Relaxed structures: Sr2HfRuO6

The amount of Cl in Sr2HfRuO6 was varied, by putting it in place of one O atom (6-fold site) in cells of 20 and 10 atoms. In each cell the atoms and the lattice relaxed.

Cl substituting for O (6-fold site) in Sr2HfRuO6 (I4/m), 8.33% Cl, spin-polarized, relaxed in PBE (VASP):
20
Lattice="0 -5.7041 0 -5.78 0 -0.0385 -0.058 0 -8.4256" pbc="T T T"
O -4.406 -4.274 -8.175
O -4.406 -1.444 -8.175
Sr -5.729 -2.859 -6.398
Sr -3.331 -0.007 -6.374
O -2.586 -2.859 -6.34
Cl -0.61 -0.007 -6.236
O -4.35 -4.286 -4.446
O -4.35 -1.431 -4.446
Hf -2.864 -2.859 -4.222
Ru -5.766 -0.007 -4.099
O -1.417 -4.283 -3.821
O -1.417 -1.435 -3.821
Sr -0.018 -2.859 -2.191
O -5.326 -0.007 -2.177
Sr -2.808 -0.007 -2.166
O -3.237 -2.859 -2.057
O -1.444 -4.266 -0.35
O -1.444 -1.451 -0.35
Hf -5.763 -0.007 -0.301
Ru -2.874 -2.859 -0.051

Cl substituting for O (6-fold site) in Sr2HfRuO6 (I4/m), 16.7% Cl, spin-polarized, relaxed in PBE (VASP):
10
Lattice="0 -5.6955 0 5.6955 0 0 -2.8478 -2.8478 4.794" pbc="T T T"
O 1.394 -4.301 0.241
O 4.301 -4.301 0.241
O 1.394 -1.394 0.241
O 4.301 -1.394 0.241
Ru 2.848 -2.848 0.284
Sr 2.848 -5.696 1.737
Sr 0 -2.848 1.737
O 2.848 -2.848 2.453
Cl 0 -5.696 2.77
Hf 2.848 -2.848 4.435
